Relaxed structures: InGa5P6

Shear strain was applied to InGa5P6 between [1-100] and [11-20]. The strain is the decrease of the right angle between them, in hundredths of a radian. Only the atoms relaxed in the strained cells.

InGa5P6 (P3m1), +1.8% shear strain between [1-100] and [11-20], relaxed in r2SCAN (VASP):
12
Lattice="3.3921 1.9787 0 -3.357 1.9179 0 0 0 19.3385" pbc="T T T"
Ga 1.141 1.959 0.004
P 1.141 1.946 2.376
Ga 3.39 1.978 3.16
P 0 0.013 5.533
Ga 1.143 1.959 6.311
P 1.146 1.941 8.667
In -3.354 1.919 9.692
P 0.001 0.012 12.243
Ga 1.143 1.959 13.027
P 1.141 1.947 15.401
Ga -0.002 0.001 16.186
P -0.001 0.013 18.558

InGa5P6 (P3m1), +1.8% shear strain between [1-100] and [11-20], relaxed in PBEsol (VASP):
12
Lattice="3.3774 1.9701 0 -3.3425 1.9096 0 0 0 19.2525" pbc="T T T"
Ga 1.137 1.952 0.002
P 1.138 1.937 2.365
Ga 0.035 3.879 3.145
P -0.001 0.014 5.51
Ga 1.137 1.952 6.284
P 1.138 1.93 8.63
In 0.035 3.879 9.655
P 0 0.015 12.189
Ga 1.137 1.952 12.966
P 1.138 1.937 15.331
Ga 0.035 3.879 16.111
P -0.001 0.014 18.475

InGa5P6 (P3m1), +3.6% shear strain between [1-100] and [11-20], relaxed in r2SCAN (VASP):
12
Lattice="3.4096 2.009 0 -3.3395 1.8876 0 0 0 19.3385" pbc="T T T"
Ga 1.159 1.971 0.004
P 1.16 1.944 2.376
Ga 0.07 3.895 3.16
P -0.001 0.026 5.532
Ga 1.159 1.971 6.312
P 1.162 1.931 8.667
In -3.338 1.887 9.692
P 0 0.025 12.243
Ga 1.16 1.971 13.027
P 1.161 1.946 15.401
Ga 0 0.001 16.186
P -0.001 0.026 18.558

InGa5P6 (P3m1), +3.6% shear strain between [1-100] and [11-20], relaxed in PBEsol (VASP):
12
Lattice="3.3948 2.0003 0 -3.325 1.8794 0 0 0 19.2525" pbc="T T T"
Ga 1.153 1.966 0.002
P 1.156 1.931 2.365
Ga 0.07 3.875 3.145
P -0.002 0.03 5.51
Ga 1.154 1.965 6.284
P 1.157 1.92 8.63
In 0.072 3.877 9.654
P -0.001 0.03 12.189
Ga 1.154 1.966 12.966
P 1.156 1.932 15.331
Ga 0.071 3.876 16.111
P -0.002 0.03 18.475

InGa5P6 (P3m1), +5.4% shear strain between [1-100] and [11-20], relaxed in r2SCAN (VASP):
12
Lattice="3.4271 2.0394 0 -3.3219 1.8572 0 0 0 19.3385" pbc="T T T"
Ga 1.176 1.985 0.005
P 1.179 1.939 2.375
Ga 0.105 3.892 3.16
P -0.003 0.04 5.532
Ga 1.176 1.984 6.312
P 1.182 1.922 8.667
In -3.319 1.856 9.691
P -0.002 0.041 12.243
Ga 1.176 1.985 13.028
P 1.18 1.942 15.401
Ga 0.106 3.895 16.186
P -0.003 0.041 18.558

InGa5P6 (P3m1), +5.4% shear strain between [1-100] and [11-20], relaxed in PBEsol (VASP):
12
Lattice="3.4123 2.0306 0 -3.3075 1.8491 0 0 0 19.2525" pbc="T T T"
Ga 1.171 1.978 0.002
P 1.175 1.927 2.365
Ga 0.106 3.873 3.145
P -0.004 0.045 5.509
Ga 1.17 1.978 6.285
P 1.176 1.911 8.63
In 0.107 3.877 9.654
P -0.003 0.045 12.189
Ga 1.171 1.979 12.966
P 1.175 1.928 15.331
Ga 0.106 3.874 16.111
P -0.002 0.044 18.475
